Relaxed structures from a DFT study of Cl on N's site in Ta3N5 (Cmcm)

They can include metastable forms and reference structures, such as a clean host or a free molecule. Learned potentials proposed many of the starting structures, and made any amorphous part.

A periodic cell (ClN49Ta30, charge +2), relaxed in r2SCAN:
80
Lattice="0 -10.2616 0 0 0 10.2984 -9.6807 -5.1308 0" pbc="T T T"
Ta 0.001 -1.336 0.509
Ta -7.729 -11.639 0.59
Ta -3.889 -11.586 0.567
Ta -5.797 -6.457 0.566
Ta -1.951 -6.503 0.589
N -5.815 -12.233 0.725
N -3.871 -7.101 0.724
N -0.004 -7.118 0.747
N -7.75 -7.082 0.889
N -1.939 -1.958 0.889
N -7.503 -9.803 1.19
N -3.849 -9.761 1.212
N -0.011 -9.792 1.223
N -2.171 -4.674 1.195
N -5.839 -4.633 1.211
N -7.784 -12.653 2.571
Ta -7.318 -8.344 2.567
Ta -3.767 -8.266 2.573
Ta -0.011 -8.253 2.572
N -5.623 -7.504 2.573
N -1.91 -7.522 2.572
Ta -2.368 -3.209 2.564
Cl -0.002 -3.219 2.572
Ta -5.929 -3.142 2.572
N -4.072 -2.382 2.572
N -9.678 -14.925 3.925
N -3.86 -9.762 3.931
N -5.811 -4.634 3.934
N -7.516 -9.802 3.955
N -2.138 -4.67 3.951
N -7.751 -7.087 4.257
N -1.941 -1.955 4.257
N -5.818 -12.236 4.42
N -3.87 -7.103 4.417
N -0.005 -7.119 4.396
Ta -7.733 -11.636 4.558
Ta -3.889 -11.588 4.578
Ta -5.802 -6.46 4.578
Ta -1.951 -6.501 4.558
Ta -0.005 -1.34 4.639
Ta -9.68 -13.978 5.758
Ta -7.728 -8.892 5.761
Ta -3.871 -8.852 5.777
Ta -1.949 -3.76 5.757
Ta -5.803 -3.721 5.78
N -7.743 -13.402 5.92
N -9.677 -8.289 5.89
N -5.808 -8.265 5.924
N -1.928 -8.277 5.926
N -3.863 -3.134 5.921
N -7.806 -10.723 6.384
N -3.852 -10.718 6.383
N -9.68 -5.613 6.385
N -5.837 -5.587 6.383
N -1.89 -5.591 6.384
N -9.672 -12.986 7.723
N -5.8 -12.928 7.723
Ta -7.742 -12.261 7.721
Ta -3.844 -12.265 7.724
N -7.744 -7.847 7.724
N -3.865 -7.795 7.722
Ta -9.666 -7.178 7.723
Ta -5.804 -7.134 7.722
Ta -1.91 -7.13 7.722
N -1.921 -2.708 7.726
N -7.811 -10.724 9.057
N -3.867 -10.717 9.058
N -9.67 -5.612 9.061
N -5.805 -5.585 9.057
N -1.869 -5.592 9.058
N -7.743 -13.402 9.527
N -5.811 -8.264 9.524
N -1.932 -8.277 9.521
N -3.863 -3.132 9.527
N -9.678 -8.29 9.561
Ta -7.731 -8.894 9.675
Ta -3.875 -8.851 9.663
Ta -0.001 -8.841 9.684
Ta -1.947 -3.761 9.681
Ta -5.803 -3.718 9.659

A periodic cell (ClN49Ta30, charge +2), relaxed in r2SCAN:
80
Lattice="0 -10.2616 0 0 0 10.2984 -9.6807 -5.1308 0" pbc="T T T"
Ta -9.651 -6.832 0.465
Ta -7.752 -11.664 0.629
Ta -3.892 -11.652 0.616
Ta -5.781 -6.509 0.62
Ta -1.925 -6.533 0.628
N -1.982 -2.074 0.715
N -9.678 -12.395 0.75
N -5.828 -12.249 0.756
N -7.723 -7.109 0.755
N -3.86 -7.119 0.755
N -7.765 -9.801 1.215
N -3.898 -9.79 1.221
N -5.811 -4.657 1.231
N -1.91 -4.686 1.225
Cl -0.883 -9.896 1.406
N -9.679 -7.57 2.546
N -7.735 -12.668 2.603
Ta -7.735 -8.26 2.586
Ta -3.887 -8.231 2.581
N -5.807 -7.563 2.575
N -1.956 -7.459 2.623
Ta -5.799 -3.113 2.584
Ta -1.955 -3.129 2.559
N -3.878 -2.436 2.571
Ta -9.655 -13.207 2.778
N -9.552 -14.843 3.932
N -7.712 -9.769 3.932
N -3.846 -9.76 3.92
N -5.81 -4.633 3.93
N -1.956 -4.621 3.933
N -5.788 -12.215 4.391
N -7.754 -7.098 4.37
N -3.902 -7.086 4.401
N -0.001 -7.014 4.441
N -1.92 -1.938 4.352
Ta -3.847 -11.609 4.525
Ta -9.669 -6.486 4.497
Ta -5.821 -6.484 4.533
Ta -1.999 -6.458 4.537
Ta -7.678 -11.594 4.57
Ta -7.74 -8.869 5.776
Ta -3.88 -8.88 5.764
Ta 0 -8.868 5.791
Ta -5.798 -3.751 5.768
Ta -1.94 -3.738 5.77
N -7.738 -13.401 5.917
N -5.819 -8.28 5.906
N -1.933 -8.269 5.9
N -9.678 -8.24 5.885
N -3.862 -3.139 5.904
N -7.723 -10.72 6.394
N -3.864 -10.729 6.367
N -5.833 -5.601 6.374
N -1.977 -5.576 6.387
N -0.038 -0.458 6.365
N -5.796 -12.943 7.718
Ta -7.674 -12.273 7.712
Ta -3.847 -12.261 7.711
N -7.758 -7.829 7.729
N -3.896 -7.81 7.702
N -0.002 -7.844 7.725
Ta -9.668 -7.108 7.666
Ta -5.816 -7.131 7.714
Ta -2.003 -7.128 7.708
N -1.918 -2.678 7.737
N -7.728 -10.776 9.078
N -3.864 -10.759 9.075
N -5.804 -5.627 9.079
N -1.959 -5.642 9.079
N -9.597 -5.624 9.157
N -7.749 -13.45 9.522
Ta -0.017 -8.811 9.479
N -9.678 -8.345 9.524
N -5.803 -8.307 9.528
N -1.967 -8.289 9.476
N -3.899 -3.193 9.508
Ta -7.684 -8.946 9.66
Ta -3.878 -8.913 9.682
Ta -5.822 -3.784 9.687
Ta -2.014 -3.801 9.667

A periodic cell (ClN49Ta30, charge +2), relaxed in r2SCAN:
80
Lattice="0 -10.2616 0 0 0 10.2984 -9.6807 -5.1308 0" pbc="T T T"
Ta -7.449 -11.576 0.62
Ta -3.793 -11.599 0.608
Ta -5.887 -6.473 0.601
Ta -2.228 -6.449 0.622
N -3.99 -7.098 0.749
Ta -9.679 -6.502 0.667
N -5.689 -12.228 0.756
N -7.769 -7.094 0.765
N -1.917 -1.97 0.772
N -9.669 -14.807 1.139
N -3.865 -9.759 1.2
N -7.352 -9.712 1.193
N -5.814 -4.629 1.198
N -2.35 -4.583 1.191
Cl -9.679 -11.111 1.458
N -7.736 -12.78 2.472
N -1.943 -7.653 2.469
Ta -7.699 -8.264 2.572
Ta -3.887 -8.297 2.593
N -5.808 -7.533 2.587
Ta -5.802 -3.169 2.598
Ta -1.989 -3.13 2.583
N -0.002 -2.452 2.565
N -3.877 -2.39 2.595
Ta -0.005 -8.384 2.682
N -7.779 -9.807 3.907
N -3.87 -9.795 3.931
N -0.006 -9.831 3.941
N -5.799 -4.667 3.93
N -1.889 -4.676 3.905
N -5.835 -12.252 4.385
N -0.001 -7.151 4.4
N -7.733 -7.129 4.399
N -3.847 -7.116 4.379
N -1.948 -2.002 4.401
Ta -3.892 -11.656 4.527
Ta -9.677 -6.583 4.549
Ta -5.788 -6.525 4.53
Ta -7.753 -11.651 4.55
Ta -1.927 -6.517 4.551
Ta -7.726 -8.903 5.747
Ta -3.851 -8.913 5.77
Ta -0.003 -8.925 5.805
Ta -5.827 -3.778 5.773
Ta -1.953 -3.768 5.754
N -7.755 -13.44 5.929
N -9.677 -8.317 5.901
N -5.788 -8.301 5.917
N -1.924 -8.307 5.932
N -3.887 -3.17 5.913
N -7.732 -10.758 6.363
N -3.894 -10.751 6.373
N -5.796 -5.624 6.372
N -1.953 -5.626 6.362
N 0 -0.523 6.374
N -9.678 -12.983 7.717
N -5.838 -12.954 7.734
Ta -7.743 -12.255 7.734
Ta -3.87 -12.287 7.707
N -7.736 -7.858 7.719
N -3.837 -7.82 7.744
Ta -9.676 -7.202 7.709
Ta -5.794 -7.156 7.705
Ta -1.919 -7.119 7.737
N -1.94 -2.726 7.711
N -0.015 -0.528 9.042
N -7.749 -10.723 9.08
N -3.796 -10.727 9.052
N -5.891 -5.597 9.051
N -1.922 -5.592 9.081
Ta -0.003 -8.989 9.545
N -5.785 -8.268 9.514
N -3.898 -3.135 9.503
N -7.802 -13.335 9.64
Ta -3.865 -8.889 9.641
N -1.873 -8.205 9.648
Ta -5.824 -3.761 9.65
N -0.002 -3.134 9.587
Ta -7.717 -8.864 9.661
Ta -1.979 -3.735 9.677

A periodic cell (ClN49Ta30), relaxed in r2SCAN:
80
Lattice="0 -10.2616 0 0 0 10.2984 -9.6807 -5.1308 0" pbc="T T T"
Ta -7.671 -11.657 0.623
Ta -3.854 -11.622 0.589
Ta -1.985 -6.555 0.613
Ta -9.678 -6.521 0.614
Ta -5.818 -6.493 0.591
N -7.742 -7.104 0.733
N -3.886 -7.093 0.738
N -1.938 -1.985 0.737
N -5.789 -12.217 0.751
N -9.66 -14.938 1.218
N -3.858 -9.782 1.202
N -7.35 -9.736 1.16
N -5.808 -4.646 1.198
N -2.348 -4.611 1.156
Cl -0.005 -5.651 1.771
N -7.753 -12.782 2.508
Ta -7.694 -8.277 2.521
N -1.927 -7.664 2.506
Ta -1.993 -3.159 2.523
Ta -3.869 -8.272 2.557
Ta -0.004 -8.329 2.57
N -5.796 -7.537 2.557
Ta -5.815 -3.144 2.562
N 0 -2.472 2.558
N -3.886 -2.401 2.568
N -7.744 -9.811 3.906
N -3.871 -9.794 3.911
N -0.006 -9.817 3.912
N -5.805 -4.665 3.911
N -1.931 -4.683 3.907
N -5.829 -12.253 4.367
N 0 -7.152 4.404
N -7.731 -7.136 4.373
N -3.852 -7.117 4.363
N -1.95 -2.01 4.375
Ta -7.757 -11.654 4.545
Ta -3.88 -11.651 4.505
Ta -9.679 -6.565 4.487
Ta -5.796 -6.52 4.513
Ta -1.922 -6.524 4.55
Ta -7.735 -8.902 5.737
Ta -1.945 -3.767 5.74
Ta -3.856 -8.912 5.751
Ta 0 -8.949 5.763
Ta -5.822 -3.776 5.752
N -7.753 -13.45 5.916
N -9.677 -8.326 5.894
N -5.79 -8.301 5.9
N -1.923 -8.321 5.917
N -3.884 -3.171 5.901
N -7.733 -10.762 6.366
N -3.885 -10.753 6.355
N -9.674 -5.667 6.35
N -5.795 -5.624 6.355
N -1.952 -5.632 6.366
N -9.677 -13.021 7.726
N -5.834 -12.951 7.715
Ta -7.756 -12.278 7.723
Ta -3.868 -12.287 7.699
N -7.732 -7.851 7.705
N -3.842 -7.816 7.717
Ta -9.675 -7.189 7.721
Ta -5.788 -7.158 7.698
Ta -1.902 -7.145 7.725
N -1.942 -2.712 7.699
N -3.86 -10.735 9.048
N -5.83 -5.604 9.045
N -7.874 -10.766 9.087
N -1.784 -5.639 9.088
N -0.022 -0.521 9.064
N -5.781 -8.272 9.498
N 0.001 -3.215 9.547
N -3.9 -3.148 9.489
N -7.771 -13.398 9.586
Ta 0.001 -8.927 9.639
N -1.909 -8.266 9.587
Ta -7.724 -8.904 9.664
Ta -3.872 -8.883 9.657
Ta -5.817 -3.76 9.654
Ta -1.974 -3.781 9.684

A periodic cell (ClN49Ta30, charge +1, atomic moments summing to 0.6 μB), relaxed in r2SCAN:
80
Lattice="0 -10.2616 0 0 0 10.2984 -9.6807 -5.1308 0" pbc="T T T"
Ta -7.578 -11.622 0.625
Ta -3.83 -11.615 0.591
Ta -9.679 -6.518 0.638
Ta -5.844 -6.489 0.591
Ta -2.083 -6.513 0.619
N -7.751 -7.101 0.744
N -3.922 -7.091 0.74
N -1.93 -1.98 0.748
N -5.751 -12.215 0.75
N -9.663 -14.878 1.171
N -3.857 -9.775 1.196
N -7.331 -9.726 1.165
N -5.808 -4.642 1.192
N -2.365 -4.603 1.16
Cl 0 -5.738 1.687
N -7.753 -12.795 2.48
Ta -7.691 -8.275 2.537
N -1.924 -7.673 2.479
Ta -1.996 -3.154 2.541
Ta -0.003 -8.372 2.634
Ta -3.874 -8.289 2.567
N -5.798 -7.539 2.565
Ta -5.811 -3.162 2.573
N 0 -2.463 2.555
N -3.884 -2.402 2.574
N -7.758 -9.813 3.901
N -3.87 -9.798 3.915
N -0.007 -9.829 3.925
N -5.803 -4.669 3.915
N -1.912 -4.685 3.901
N -5.834 -12.256 4.368
N 0 -7.159 4.403
N -7.73 -7.136 4.377
N -3.846 -7.121 4.362
N -1.95 -2.011 4.379
Ta -7.755 -11.655 4.545
Ta -3.885 -11.657 4.508
Ta -9.678 -6.585 4.512
Ta -5.79 -6.526 4.516
Ta -1.924 -6.524 4.548
Ta -7.727 -8.905 5.737
Ta -1.952 -3.77 5.74
Ta -3.853 -8.917 5.755
Ta 0 -8.942 5.787
Ta -5.825 -3.781 5.757
N -7.753 -13.449 5.921
N -9.677 -8.324 5.888
N -5.787 -8.303 5.9
N -1.922 -8.319 5.921
N -3.887 -3.174 5.9
N -7.729 -10.763 6.361
N -3.889 -10.757 6.357
N -9.675 -5.668 6.356
N -5.795 -5.628 6.357
N -1.956 -5.633 6.36
N -9.676 -13.011 7.719
N -5.836 -12.953 7.718
Ta -7.749 -12.27 7.728
Ta -3.869 -12.29 7.698
N -7.733 -7.86 7.704
N -3.84 -7.818 7.722
Ta -9.675 -7.205 7.708
Ta -5.79 -7.16 7.698
Ta -1.91 -7.137 7.728
N -1.942 -2.724 7.697
N -3.837 -10.735 9.044
N -5.855 -5.603 9.043
N -0.019 -0.53 9.044
N -7.839 -10.749 9.085
N -1.823 -5.622 9.084
N -5.781 -8.271 9.501
N -3.901 -3.145 9.489
N -7.784 -13.379 9.604
Ta -0.001 -8.969 9.584
Ta -3.866 -8.889 9.645
N -1.894 -8.25 9.604
Ta -5.823 -3.764 9.646
N 0.001 -3.172 9.564
Ta -7.718 -8.888 9.658
Ta -1.978 -3.765 9.675

A periodic cell (ClN99Ta60, charge +2), relaxed in r2SCAN:
160
Lattice="5.8084 -5.1308 10.2984 5.8084 -5.1308 -10.2984 13.553 5.1308 0" pbc="T T T"
Ta 15.467 -1.394 -9.687
N 13.544 -1.988 -9.546
Cl 18.47 0.355 -8.885
Ta 9.703 -3.117 -7.714
Ta 13.554 -3.129 -7.727
N 11.621 -2.438 -7.728
N 15.486 -2.442 -7.728
N 13.552 -4.66 -6.38
N 5.944 -4.591 -6.355
N 9.691 -4.649 -6.375
N 15.521 0.486 -6.374
N 9.708 -1.973 -5.898
N 13.566 -1.981 -5.917
N 17.443 -1.958 -5.949
N 21.3 -1.973 -5.932
Ta 9.685 -6.499 -5.78
Ta 11.646 -1.373 -5.761
Ta 15.504 -1.374 -5.781
Ta 19.376 -1.362 -5.783
Ta 7.814 -1.34 -5.717
Ta 17.437 -3.771 -4.552
Ta 5.826 -3.76 -4.464
Ta 9.694 -3.765 -4.525
Ta 13.566 -3.769 -4.54
Ta 15.502 1.35 -4.522
N 3.88 -3.161 -4.387
N 7.761 -3.152 -4.377
N 11.631 -3.176 -4.396
N 15.504 -3.166 -4.413
N 19.364 -3.138 -4.426
N 13.556 1.966 -4.384
N 9.666 -5.619 -3.933
N 13.573 -5.622 -3.926
N 7.788 -0.469 -3.897
N 11.641 -0.497 -3.92
N 15.488 -0.5 -3.928
N 19.327 -0.487 -3.939
N 11.609 -7.859 -2.572
Ta 9.621 -7.143 -2.592
Ta 13.599 -7.14 -2.592
N 5.82 -2.701 -2.572
N 9.696 -2.723 -2.571
N 13.567 -2.737 -2.578
N 17.431 -2.732 -2.586
N 21.275 -2.7 -2.604
Ta 11.633 -2.051 -2.576
Ta 15.499 -2.054 -2.591
Ta 3.877 -2.012 -2.578
Ta 7.771 -2.028 -2.56
Ta 19.347 -2.025 -2.582
N 11.627 2.433 -2.562
N 15.491 2.427 -2.568
Ta 13.562 3.136 -2.638
N 9.682 -5.634 -1.223
N 13.556 -5.645 -1.215
N 17.426 -5.624 -1.225
N 21.3 -5.631 -1.226
N 3.906 -0.496 -1.216
N 7.737 -0.502 -1.218
N 11.596 -0.532 -1.231
N 15.529 -0.521 -1.243
N 19.377 -0.498 -1.233
Ta 11.606 -8.819 -0.821
N 9.644 -8.287 -0.813
N 13.555 -8.334 -0.771
N 3.898 -3.182 -0.771
N 7.76 -3.18 -0.763
N 11.63 -3.2 -0.767
N 15.496 -3.178 -0.761
N 19.36 -3.164 -0.77
N 9.649 1.933 -0.795
N 13.558 1.897 -0.773
Ta 15.569 1.304 -0.652
Ta 5.838 -3.782 -0.617
Ta 9.698 -3.79 -0.614
Ta 13.559 -3.787 -0.613
Ta 17.426 -3.776 -0.617
Ta 21.281 -3.781 -0.616
Ta 7.719 1.346 -0.621
Ta 11.539 1.318 -0.637
Ta 13.584 3.415 0.463
Ta 9.69 -6.531 0.626
Ta 13.544 -6.534 0.619
Ta 17.419 -6.51 0.616
Ta 3.901 -1.376 0.622
Ta 7.76 -1.383 0.625
Ta 11.622 -1.404 0.617
Ta 15.498 -1.4 0.624
Ta 19.368 -1.386 0.61
N 11.569 3.037 0.71
N 11.622 -7.276 0.756
N 15.477 -7.117 0.761
N 5.823 -1.99 0.759
N 9.686 -1.999 0.759
N 13.562 -2.002 0.756
N 17.436 -1.988 0.762
N 21.31 -1.985 0.761
N 15.519 3.156 0.751
N 5.819 -4.665 1.221
N 9.729 -4.679 1.231
N 13.519 -4.685 1.233
N 17.423 -4.662 1.228
N 21.266 -4.662 1.223
N 11.597 0.434 1.219
N 3.878 0.474 1.232
N 7.745 0.469 1.223
N 15.517 0.466 1.199
N 13.558 2.667 2.537
N 9.663 -7.469 2.623
N 13.571 -7.549 2.61
Ta 5.814 -3.125 2.559
Ta 9.684 -3.129 2.571
Ta 13.552 -3.133 2.574
Ta 17.422 -3.13 2.574
Ta 21.293 -3.106 2.585
N 11.622 -2.456 2.577
N 3.882 -2.44 2.573
N 7.748 -2.443 2.576
N 15.494 -2.442 2.57
N 19.366 -2.433 2.58
Ta 11.603 1.985 2.557
Ta 15.504 1.993 2.582
Ta 11.654 -8.09 2.794
N 5.804 -4.664 3.917
N 17.437 -4.655 3.929
N 9.643 -4.643 3.933
N 13.589 -4.649 3.934
N 11.615 0.468 3.913
N 15.497 0.47 3.911
N 11.621 -7.018 4.448
N 5.809 -1.984 4.381
N 9.682 -1.976 4.384
N 13.556 -1.983 4.385
N 17.421 -1.985 4.387
N 21.273 -1.977 4.412
Ta 9.62 -6.477 4.548
Ta 7.75 -1.377 4.521
Ta 11.618 -1.382 4.525
Ta 15.487 -1.382 4.527
Ta 19.341 -1.387 4.519
Ta 5.802 -3.758 5.715
Ta 9.677 -3.755 5.77
Ta 17.426 -3.78 5.774
Ta 13.557 -3.748 5.781
Ta 15.486 1.364 5.752
N 3.871 -3.166 5.902
N 7.732 -3.164 5.912
N 11.614 -3.167 5.908
N 15.498 -3.161 5.911
N 9.645 -5.599 6.397
N 11.638 -0.484 6.366
N 15.482 -0.482 6.366
N 19.34 -0.477 6.382
N 9.683 -2.69 7.721
N 13.55 -2.698 7.716
Ta 11.631 -2.011 7.717
Ta 15.492 -2.016 7.711
N 19.441 -0.504 9.164
N 11.609 -3.166 9.527
Ta 9.688 -3.777 9.686

A periodic cell (ClN49Ta30, charge +2), relaxed in HSE06:
80
Lattice="0 -10.2616 0 0 0 10.2984 -9.6807 -5.1308 0" pbc="T T T"
Ta -9.647 -6.835 0.468
Ta -7.75 -11.668 0.625
Ta -3.891 -11.655 0.614
Ta -5.783 -6.511 0.617
Ta -1.928 -6.532 0.629
N -1.981 -2.082 0.718
N -9.678 -12.404 0.755
N -5.827 -12.258 0.758
N -7.722 -7.124 0.755
N -3.861 -7.129 0.758
N -7.761 -9.805 1.207
N -3.903 -9.792 1.215
N -5.814 -4.659 1.223
N -1.915 -4.688 1.221
Cl -0.884 -9.888 1.398
N -0.002 -2.446 2.547
N -7.74 -12.671 2.602
Ta -7.742 -8.265 2.584
Ta -3.892 -8.236 2.582
N -5.81 -7.568 2.574
N -1.959 -7.462 2.623
Ta -5.801 -3.118 2.583
Ta -1.958 -3.134 2.559
N -3.881 -2.44 2.571
Ta -9.659 -13.212 2.783
N -9.562 -14.844 3.941
N -7.714 -9.77 3.938
N -3.849 -9.762 3.927
N -5.812 -4.635 3.936
N -1.962 -4.624 3.939
N -1.924 -1.946 4.35
N -5.79 -12.223 4.387
N -7.757 -7.106 4.367
N -3.906 -7.093 4.398
N -0.003 -7.023 4.434
Ta -3.849 -11.611 4.527
Ta -9.673 -6.492 4.499
Ta -5.825 -6.486 4.536
Ta -2.004 -6.463 4.538
Ta -7.678 -11.596 4.573
Ta -7.737 -8.865 5.772
Ta -3.878 -8.877 5.761
Ta 0.001 -8.866 5.788
Ta -5.798 -3.749 5.764
Ta -1.941 -3.736 5.765
N -7.738 -13.392 5.92
N -5.817 -8.271 5.909
N -1.931 -8.259 5.905
N -9.677 -8.232 5.892
N -3.862 -3.132 5.908
N -7.72 -10.717 6.386
N -3.863 -10.728 6.36
N -5.832 -5.598 6.367
N -1.975 -5.573 6.379
N -0.036 -0.457 6.359
N -5.792 -12.939 7.717
Ta -7.668 -12.269 7.71
Ta -3.842 -12.256 7.71
N -7.756 -7.827 7.729
N -3.893 -7.806 7.702
N 0 -7.843 7.728
Ta -9.664 -7.101 7.665
Ta -5.813 -7.125 7.713
Ta -2.002 -7.121 7.708
N -1.912 -2.676 7.738
N -7.723 -10.775 9.082
N -3.859 -10.759 9.081
N -5.801 -5.626 9.084
N -1.957 -5.641 9.086
N -9.597 -5.62 9.171
N -7.746 -13.44 9.517
Ta -0.014 -8.803 9.477
N -9.675 -8.334 9.524
N -5.799 -8.3 9.524
N -1.963 -8.279 9.473
N -3.897 -3.185 9.505
Ta -7.677 -8.947 9.661
Ta -3.875 -8.912 9.685
Ta -5.819 -3.783 9.688
Ta -2.015 -3.798 9.673

A periodic cell (ClN49Ta30, charge +1, net moment 1 μB), relaxed in HSE06:
80
Lattice="0 -10.2616 0 0 0 10.2984 -9.6807 -5.1308 0" pbc="T T T"
Ta -0.035 -1.704 0.459
Ta -7.752 -11.669 0.616
Ta -3.896 -11.636 0.618
Ta -5.79 -6.529 0.601
Ta -1.934 -6.542 0.639
N -7.713 -7.217 0.713
N -5.822 -12.248 0.762
N -0.01 -7.269 0.758
N -3.869 -7.137 0.76
N -1.966 -1.997 0.751
N -7.776 -9.82 1.213
N -3.877 -9.786 1.224
N -5.804 -4.662 1.209
N -1.919 -4.675 1.207
Cl -8.814 -4.754 1.4
N -0.017 -2.434 2.542
N -7.725 -12.591 2.619
Ta -7.75 -8.259 2.551
Ta -3.907 -8.241 2.591
N -5.818 -7.565 2.574
N -1.956 -7.526 2.613
Ta -5.814 -3.101 2.583
Ta -1.964 -3.136 2.591
N -3.88 -2.434 2.569
Ta -0.042 -8.071 2.775
N -7.725 -9.754 3.931
N -3.887 -9.765 3.932
N -0.125 -9.713 3.927
N -5.836 -4.631 3.923
N -1.979 -4.641 3.939
N -5.782 -12.225 4.394
N -7.775 -7.077 4.353
N -3.903 -7.092 4.397
N -0.002 -7.012 4.431
N -1.935 -1.974 4.37
Ta -7.685 -11.592 4.536
Ta -3.86 -11.614 4.535
Ta -5.835 -6.482 4.515
Ta -0.009 -1.356 4.508
Ta -2.002 -6.474 4.575
Ta -7.744 -8.866 5.755
Ta -3.885 -8.873 5.771
Ta -0.012 -8.86 5.774
Ta -5.809 -3.749 5.77
Ta -1.955 -3.739 5.772
N -7.748 -13.39 5.893
N -5.829 -8.266 5.904
N -1.947 -8.27 5.908
N -3.862 -3.14 5.901
N -0.008 -3.109 5.894
N -7.708 -10.706 6.376
N -3.854 -10.729 6.365
N -9.641 -5.582 6.364
N -5.822 -5.6 6.358
N -1.955 -5.591 6.39
N -5.783 -12.941 7.698
Ta -7.672 -12.262 7.698
Ta -3.855 -12.256 7.716
N -7.767 -7.811 7.735
N -3.889 -7.82 7.707
N -0.001 -7.842 7.719
Ta -9.674 -7.107 7.659
Ta -5.812 -7.135 7.706
Ta -1.984 -7.146 7.71
N -1.925 -2.704 7.729
N -7.728 -10.773 9.078
N -3.871 -10.753 9.083
N -1.985 -5.654 9.085
N -5.806 -5.627 9.075
N -0.085 -0.489 9.161
Ta -9.678 -13.936 9.475
N -7.715 -13.407 9.477
N -5.791 -8.312 9.501
N -1.938 -8.307 9.516
N -3.886 -3.17 9.528
N -0.01 -3.212 9.529
Ta -7.678 -8.931 9.659
Ta -3.867 -8.9 9.688
Ta -5.819 -3.778 9.681
Ta -2.019 -3.822 9.654

A periodic cell (ClN49Ta30, charge +2), relaxed in DD-RSH-CAM:
80
Lattice="0 -10.2616 0 0 0 10.2984 -9.6807 -5.1308 0" pbc="T T T"
Ta -9.646 -6.838 0.469
Ta -7.75 -11.669 0.626
Ta -3.891 -11.655 0.616
Ta -5.782 -6.512 0.618
Ta -1.927 -6.532 0.63
N -1.982 -2.083 0.719
N -9.678 -12.406 0.756
N -5.827 -12.26 0.759
N -7.722 -7.124 0.756
N -3.861 -7.13 0.759
N -7.76 -9.806 1.206
N -3.903 -9.793 1.215
N -5.813 -4.66 1.223
N -1.916 -4.69 1.22
Cl -0.89 -9.889 1.398
N -0.002 -2.448 2.547
N -7.74 -12.673 2.602
Ta -7.742 -8.268 2.584
Ta -3.892 -8.239 2.583
N -5.81 -7.57 2.574
N -1.959 -7.463 2.623
Ta -5.802 -3.121 2.583
Ta -1.958 -3.136 2.559
N -3.882 -2.443 2.571
Ta -9.658 -13.213 2.785
N -9.563 -14.845 3.941
N -7.713 -9.771 3.938
N -3.85 -9.762 3.928
N -5.811 -4.636 3.937
N -1.962 -4.625 3.94
N -1.924 -1.947 4.348
N -5.79 -12.224 4.385
N -7.758 -7.107 4.364
N -3.907 -7.094 4.397
N -0.003 -7.023 4.433
Ta -3.849 -11.611 4.526
Ta -9.673 -6.492 4.498
Ta -5.824 -6.486 4.535
Ta -2.005 -6.463 4.536
Ta -7.677 -11.596 4.572
Ta -7.737 -8.864 5.773
Ta -3.879 -8.876 5.763
Ta 0 -8.866 5.789
Ta -5.798 -3.748 5.765
Ta -1.941 -3.736 5.766
N -7.738 -13.391 5.921
N -5.817 -8.27 5.911
N -1.932 -8.258 5.907
N -9.676 -8.231 5.893
N -3.861 -3.131 5.909
N -7.72 -10.716 6.385
N -3.863 -10.726 6.36
N -5.832 -5.597 6.366
N -1.976 -5.573 6.378
N -0.037 -0.456 6.358
N -5.792 -12.936 7.717
Ta -7.667 -12.267 7.71
Ta -3.841 -12.253 7.71
N -7.756 -7.824 7.729
N -3.893 -7.804 7.703
N 0 -7.842 7.728
Ta -9.663 -7.098 7.664
Ta -5.812 -7.123 7.713
Ta -2.002 -7.118 7.709
N -1.912 -2.674 7.739
N -7.722 -10.775 9.083
N -3.859 -10.759 9.082
N -5.801 -5.625 9.085
N -1.958 -5.639 9.087
N -9.597 -5.619 9.173
N -7.745 -13.439 9.515
Ta -0.013 -8.802 9.475
N -9.674 -8.332 9.522
N -5.798 -8.299 9.522
N -1.963 -8.279 9.473
N -3.897 -3.184 9.504
Ta -7.676 -8.948 9.66
Ta -3.875 -8.912 9.684
Ta -5.82 -3.783 9.687
Ta -2.016 -3.797 9.673

A periodic cell (ClN49Ta30, charge +1, net moment 1 μB), relaxed in DD-RSH-CAM:
80
Lattice="0 -10.2616 0 0 0 10.2984 -9.6807 -5.1308 0" pbc="T T T"
Ta -0.035 -1.707 0.46
Ta -7.752 -11.67 0.618
Ta -3.896 -11.637 0.619
Ta -5.789 -6.529 0.603
Ta -1.934 -6.542 0.64
N -7.712 -7.218 0.714
N -5.822 -12.249 0.763
N -0.011 -7.271 0.759
N -3.869 -7.139 0.76
N -1.967 -1.998 0.752
N -7.776 -9.822 1.212
N -3.878 -9.787 1.224
N -5.804 -4.663 1.209
N -1.92 -4.676 1.206
Cl -8.808 -4.755 1.4
N -0.017 -2.435 2.542
N -7.725 -12.593 2.619
Ta -7.75 -8.262 2.551
Ta -3.907 -8.244 2.59
N -5.817 -7.567 2.574
N -1.956 -7.528 2.613
Ta -5.814 -3.103 2.583
Ta -1.964 -3.139 2.591
N -3.88 -2.436 2.569
Ta -0.043 -8.072 2.777
N -7.725 -9.755 3.932
N -3.887 -9.766 3.933
N -0.123 -9.714 3.927
N -5.836 -4.632 3.924
N -1.979 -4.642 3.939
N -5.782 -12.226 4.394
N -7.775 -7.078 4.352
N -3.903 -7.093 4.396
N -0.002 -7.013 4.431
N -1.934 -1.974 4.368
Ta -7.684 -11.593 4.534
Ta -3.86 -11.614 4.534
Ta -5.834 -6.482 4.514
Ta -0.009 -1.356 4.507
Ta -2.003 -6.473 4.574
Ta -7.745 -8.866 5.756
Ta -3.885 -8.873 5.771
Ta -0.013 -8.86 5.775
Ta -5.808 -3.749 5.771
Ta -1.956 -3.738 5.772
N -7.748 -13.389 5.895
N -5.829 -8.265 5.905
N -1.946 -8.268 5.909
N -3.862 -3.139 5.902
N -0.008 -3.108 5.895
N -7.708 -10.706 6.376
N -3.855 -10.728 6.364
N -9.641 -5.581 6.364
N -5.822 -5.599 6.358
N -1.956 -5.589 6.39
N -5.783 -12.939 7.698
Ta -7.671 -12.259 7.699
Ta -3.854 -12.254 7.715
N -7.766 -7.809 7.735
N -3.889 -7.818 7.707
N -0.001 -7.842 7.72
Ta -9.674 -7.104 7.658
Ta -5.812 -7.132 7.706
Ta -1.985 -7.142 7.71
N -1.925 -2.701 7.729
N -7.727 -10.772 9.079
N -3.871 -10.752 9.083
N -1.986 -5.653 9.085
N -5.805 -5.626 9.076
N -0.085 -0.489 9.163
Ta -9.678 -13.936 9.474
N -7.715 -13.407 9.476
N -5.791 -8.311 9.499
N -1.939 -8.306 9.514
N -3.887 -3.17 9.526
N -0.01 -3.21 9.528
Ta -7.679 -8.931 9.659
Ta -3.868 -8.9 9.687
Ta -5.82 -3.778 9.681
Ta -2.02 -3.822 9.652
